Computed properties of WRu4Ir3 (P3m1)

WRu4Ir3 was modelled from MoRu4Ir3 (P3m1; itself made from Ru by substitution) by replacing Mo by W.

How was it computed?
GPAW relaxed the cell in PBEsol, with GPAW's PBE PAW data sets, plane waves to 550 eV, Gaussian smearing of 0.1 eV. A copy was also relaxed with the machine-learned potential MACE-MPA-0 and optB88-vdW (VASP).

Computing times, on virtual CPUs of a shared server
Method | k-points | One run
PBEsol (GPAW) | 16×16×2 | 87 s on 8 CPUs
optB88-vdW (VASP) | 16×16×2 | not given
rSCAN (VASP) | 16×16×2 | not given
MACE-MPA-0 | n/a | under 1 s on 1 CPU
One run is the wall time to compute the 8-atom cell from scratch, at fixed geometry with those k-points, plus any analysis of its bands, orbitals and charges, which differs between methods.

The density of states is a broadened average over interpolated bands, and can be 20% or more from the value at the Fermi level itself.

Where are the atoms?
data_WRu4Ir3
_symmetry_space_group_name_H-M 'P3m1'
_symmetry_Int_Tables_number 156
_cell_length_a 2.718
_cell_length_b 2.718
_cell_length_c 17.361
_cell_angle_alpha 90
_cell_angle_beta 90
_cell_angle_gamma 120
loop_
_atom_site_label
_atom_site_fract_x
_atom_site_fract_y
_atom_site_fract_z
W1 0.3333 0.6667 0.6883
Ru1 0 0 0.0653
Ru2 0.3333 0.6667 0.1845
Ru3 0 0 0.5613
Ru4 0 0 0.8149
Ir1 0 0 0.3082
Ir2 0.3333 0.6667 0.4372
Ir3 0.3333 0.6667 0.9404

What is known of its stability?
At 0 K, MACE-MPA-0 finds no imaginary vibration at the zone centre.

What does the calculation predict?
Method | Formation energy (eV/atom) | Volume per atom (Å³) | Bulk modulus (GPa) | Density of states at E_F (states/eV per atom)
PBEsol | −0.004 | 13.88 | n/a | 0.85
MACE-MPA-0 | −0.007 | 14.33 | 365 | n/a
optB88-vdW | −0.010 | 14.43 | n/a | 0.91

It has no band gap in PBEsol, and the states at the Fermi level are mainly Ru d and Ir d.